Computed properties of Pt2Ni5Al7 (P2/m)

The starting structure is that of NiAl (Pm-3m), with 2/7 of the Ni replaced by Pt in one ordered arrangement.

VASP relaxed the cell in r2SCAN, with PBE PAW potentials (Al, Ni, Pt), a 450 eV cutoff, Gaussian smearing of 0.1 eV. That geometry also served for the hybrid HSE06 (VASP). A copy was also relaxed with the machine-learned potential SevenNet-l3i5.

Computing times, on virtual CPUs of a shared AMD EPYC server
Method | k-points | One run
r2SCAN (VASP) | 5×11×4 | not given
r2SCAN+SOC (VASP) | 5×11×4 | not given
TPSS (VASP) | 5×11×4 | not given
HSE06 (VASP) | 6×12×4 | not given
HSE12 (VASP) | 6×12×4 | not given
SevenNet-l3i5 | n/a | under 1 s on 1 CPU
PBEsol+DMFT (w2dynamics) | 12×6×4 | 10 min on 16 CPUs
One run is the wall time to compute the 14-atom cell from scratch, at fixed geometry with those k-points, plus any analysis of its bands, orbitals and charges, which differs between methods. HSE06 (VASP) takes its exact exchange from every second k-point along each axis. HSE12 (VASP) takes its exact exchange from every second k-point along each axis. DMFT's k-points and times are for primitive cells, which can have fewer atoms, and one run covers its bands and all the iterations of its loop.

The properties listed below are for a state with no moment on Ni. HSE06 tends to make a metal's bands too wide and its moments too large, so a GGA is often nearer to measurement. The density of states is a broadened average over interpolated bands, and can be 20% or more from the value at the Fermi level itself.

Property | r2SCAN | HSE06 | SevenNet-l3i5
Formation energy (eV/atom) | −0.780 | n/a | −0.747
Volume per atom (Å³) | 12.51 | n/a | 12.86
Bulk modulus (GPa) | n/a | n/a | 167
Density of states within 0.4 eV of E_F (states/eV per atom) | 0.38 | 0.28 | n/a

It has no band gap in r2SCAN. It has none in HSE06 or HSE12 either. The force field EAM has no result, as it relaxes the crystal to another structure. Dynamical mean-field theory (PBEsol+DMFT in w2dynamics; U = 8.5 eV and J = 0.93 eV on Ni d) describes the paramagnet at 600 K. Such results depend on U and J. The paramagnet is a Fermi liquid. It has a mass enhancement of 1.1 and no large unscreened d moment.

At 0 K, SevenNet-l3i5 finds no imaginary vibration in a supercell of 28 atoms.

The crystal is monoclinic (P2/m). Its primitive cell in fractional coordinates:
a, b, c = 6.521, 2.952, 9.183 Å; α, β, γ = 90°, 97.81°, 90°
Al 0.5779 0.5 0.8697
Al 0.4221 0.5 0.1303
Al 0.2678 0.5 0.4215
Al 0.128 0.5 0.7182
Al 0 0.5 0
Al 0.872 0.5 0.2818
Al 0.7322 0.5 0.5785
Ni 0.8541 0 0.7915
Ni 0.7187 0 0.0753
Ni 0.2813 0 0.9247
Ni 0.1459 0 0.2085
Ni 0 0 0.5
Pt 0.5716 0 0.3538
Pt 0.4284 0 0.6462